Relaxed structures: TaCu3Zn2

In TaCu3Zn2, a fraction x of the Ta atoms was replaced by V. Every composition used one cell of 12 atoms with 2 of these sites, and the atoms and the lattice relaxed.

TaCu3Zn2 (P4/mmm), relaxed in SG4 (VASP):
{"group": "P4/mmm", "cell": {"a": 2.81, "c": 9.973}, "sites": [["Cu", "1d", 0.5, 0.5, 0.5], ["Cu", "2h", 0.5, 0.5, 0.1865], ["Ta", "1a", 0, 0, 0], ["Zn", "2g", 0, 0, 0.3418]]}

TaCu3Zn2 (P4/mmm), relaxed in HISS (our DFT code):
{"group": "P4/mmm", "cell": {"a": 2.834, "c": 10.115}, "sites": [["Cu", "1d", 0.5, 0.5, 0.5], ["Cu", "2h", 0.5, 0.5, 0.1859], ["Ta", "1a", 0, 0, 0], ["Zn", "2g", 0, 0, 0.3394]]}

TaVCu6Zn4 (I4/mmm), relaxed in PBEsol (our DFT code):
{"group": "I4/mmm", "cell": {"a": 3.727, "c": 21.843}, "sites": [["Cu", "4d", 0, 0.5, 0.25], ["Cu", "8g", 0, 0.5, 0.0884], ["Ta", "2b", 0, 0, 0.5], ["V", "2a", 0, 0, 0], ["Zn", "4e", 0, 0, 0.169], ["Zn", "4e", 0, 0, 0.331]]}

TaVCu6Zn4 (I4/mmm), relaxed in SG4 (VASP):
{"group": "I4/mmm", "cell": {"a": 3.737, "c": 21.878}, "sites": [["Cu", "4d", 0, 0.5, 0.25], ["Cu", "8g", 0, 0.5, 0.0884], ["Ta", "2b", 0, 0, 0.5], ["V", "2a", 0, 0, 0], ["Zn", "4e", 0, 0, 0.169], ["Zn", "4e", 0, 0, 0.331]]}

TaVCu6Zn4 (I4/mmm), relaxed in HISS (our DFT code):
{"group": "I4/mmm", "cell": {"a": 3.826, "c": 21.571}, "sites": [["Cu", "4d", 0, 0.5, 0.25], ["Cu", "8g", 0, 0.5, 0.0882], ["Ta", "2b", 0, 0, 0.5], ["V", "2a", 0, 0, 0], ["Zn", "4e", 0, 0, 0.1685], ["Zn", "4e", 0, 0, 0.3324]]}

TaVCu6Zn4 (I4/mmm), relaxed in HSE06 (our DFT code):
{"group": "I4/mmm", "cell": {"a": 3.822, "c": 21.79}, "sites": [["Cu", "4d", 0, 0.5, 0.25], ["Cu", "8g", 0, 0.5, 0.0877], ["Ta", "2b", 0, 0, 0.5], ["V", "2a", 0, 0, 0], ["Zn", "4e", 0, 0, 0.1683], ["Zn", "4e", 0, 0, 0.3322]]}

VCu3Zn2 (P4/mmm), relaxed in r2SCAN (our DFT code):
{"group": "P4/mmm", "cell": {"a": 2.608, "c": 10.936}, "sites": [["Cu", "1d", 0.5, 0.5, 0.5], ["Cu", "2h", 0.5, 0.5, 0.1709], ["V", "1a", 0, 0, 0], ["Zn", "2g", 0, 0, 0.3349]]}

VCu3Zn2 (P4/mmm), relaxed in PBEsol (our DFT code):
{"group": "P4/mmm", "cell": {"a": 2.587, "c": 10.953}, "sites": [["Cu", "1d", 0.5, 0.5, 0.5], ["Cu", "2h", 0.5, 0.5, 0.1703], ["V", "1a", 0, 0, 0], ["Zn", "2g", 0, 0, 0.3349]]}

VCu3Zn2 (P4/mmm), relaxed in HISS (our DFT code):
{"group": "P4/mmm", "cell": {"a": 2.642, "c": 10.926}, "sites": [["Cu", "1d", 0.5, 0.5, 0.5], ["Cu", "2h", 0.5, 0.5, 0.1702], ["V", "1a", 0, 0, 0], ["Zn", "2g", 0, 0, 0.3335]]}

VCu3Zn2 (P4/mmm), relaxed in HSE06 (our DFT code):
{"group": "P4/mmm", "cell": {"a": 2.638, "c": 11.018}, "sites": [["Cu", "1d", 0.5, 0.5, 0.5], ["Cu", "2h", 0.5, 0.5, 0.1687], ["V", "1a", 0, 0, 0], ["Zn", "2g", 0, 0, 0.3331]]}
